Crystal record: NiCd2ZnSe4 (Pm)

This crystal was built from MgCd2ZnSe4 (Pm; itself made from CdSe by substitution) by replacing Mg by Ni.

VASP relaxed the cell in PBE, with PBE PAW potentials (Ni, Zn, Se, Cd), a 450 eV cutoff, Gaussian smearing of 0.1 eV. A copy was also relaxed with the machine-learned potential MACE-MPA-0.

Computing times, on virtual CPUs of a shared server
Method | k-points | One run
PBE (VASP) | 5×9×5 | 3.8 min on 4 CPUs
MACE-MPA-0 | n/a | under 1 s on 1 CPU
One run is the wall time to compute the 8-atom cell from scratch, at fixed geometry with those k-points, plus any analysis of its bands, orbitals and charges, which differs between methods.

The density of states is a broadened average over interpolated bands, and can be 20% or more from the value at the Fermi level itself. The spins were started parallel, and another order may lie lower.

The crystal is monoclinic (Pm). Its primitive cell in POSCAR format:
NiCd2ZnSe4
1.0
6.8234 0 -0.0222
0 4.1522 0
-0.0233 0 7.2314
Ni Zn Se Cd
1 1 4 2
Direct
0.0137 0 0.1696
0.0007 0.5 0.6664
0.1025 0 0.8429
0.6382 0.5 0.6636
0.0968 0.5 0.3241
0.6636 0 0.1683
0.4926 0 0.8389
0.4886 0.5 0.3261

At 0 K, MACE-MPA-0 finds no imaginary vibration in a supercell of 32 atoms.

Property | Method and value
Formation energy (eV/atom) | PBE gives −0.428, MACE-MPA-0 gives −0.440
Spin moment per atom (μB) | PBE gives 0.21
Volume per atom (Å³) | PBE gives 25.61, MACE-MPA-0 gives 25.54
Bulk modulus (GPa) | MACE-MPA-0 gives 47
Density of states at E_F (states/eV per atom) | PBE gives 0.44

It has no band gap in PBE, and the states at the Fermi level are mainly Ni d and Se p.